Relaxed structures: NaAlSe2

In NaAlSe2, every Na atom was replaced by Li, K or Ag. Each began in the structure of NaAlSe2, and the atoms and the lattice relaxed within its symmetry.

NaAlSe2 (I4/mcm), relaxed in PBEsol (VASP):
{"group": "I4/mcm", "cell": {"a": 7.54, "c": 6.308}, "sites": [["Al", "4b", 0, 0.5, 0.25], ["Na", "4a", 0, 0, 0.25], ["Se", "8h", 0.1719, 0.3281, 0.5]]}

NaAlSe2 (I4/mcm), relaxed in optPBE-vdW (VASP):
{"group": "I4/mcm", "cell": {"a": 7.677, "c": 6.4}, "sites": [["Al", "4b", 0, 0.5, 0.25], ["Na", "4a", 0, 0, 0.25], ["Se", "8h", 0.1695, 0.3305, 0.5]]}

NaAlSe2 (I4/mcm), relaxed in PBEsol+D3(BJ) (SIESTA):
{"group": "I4/mcm", "cell": {"a": 7.381, "c": 6.288}, "sites": [["Al", "4b", 0, 0.5, 0.25], ["Na", "4a", 0, 0, 0.25], ["Se", "8h", 0.1769, 0.3231, 0.5]]}

KAlSe2 (I4/mcm), relaxed in optPBE-vdW (VASP):
{"group": "I4/mcm", "cell": {"a": 8.122, "c": 6.506}, "sites": [["Al", "4b", 0, 0.5, 0.25], ["K", "4a", 0, 0, 0.25], ["Se", "8h", 0.1592, 0.3408, 0]]}

KAlSe2 (I4/mcm), relaxed in r2SCAN (GPAW):
{"group": "I4/mcm", "cell": {"a": 8.061, "c": 6.425}, "sites": [["Al", "4b", 0, 0.5, 0.25], ["K", "4a", 0, 0, 0.25], ["Se", "8h", 0.1586, 0.3414, 0]]}

KAlSe2 (I4/mcm), relaxed in PBEsol+D3(BJ) (SIESTA):
{"group": "I4/mcm", "cell": {"a": 7.757, "c": 6.375}, "sites": [["Al", "4b", 0, 0.5, 0.25], ["K", "4a", 0, 0, 0.25], ["Se", "8h", 0.1673, 0.3327, 0.5]]}

AgAlSe2 (I4/mcm), unstable to distortion according to a learned potential, relaxed in PBEsol (VASP):
{"group": "I4/mcm", "cell": {"a": 7.307, "c": 6.157}, "sites": [["Ag", "4a", 0, 0, 0.25], ["Al", "4b", 0, 0.5, 0.25], ["Se", "8h", 0.1797, 0.3203, 0.5]]}

AgAlSe2 (I4/mcm), held on the lattice of NaAlSe2, relaxed in PBEsol (VASP):
{"group": "I4/mcm", "cell": {"a": 7.54, "c": 6.308}, "sites": [["Ag", "4a", 0, 0, 0.25], ["Al", "4b", 0, 0.5, 0.25], ["Se", "8h", 0.1741, 0.3259, 0.5]]}
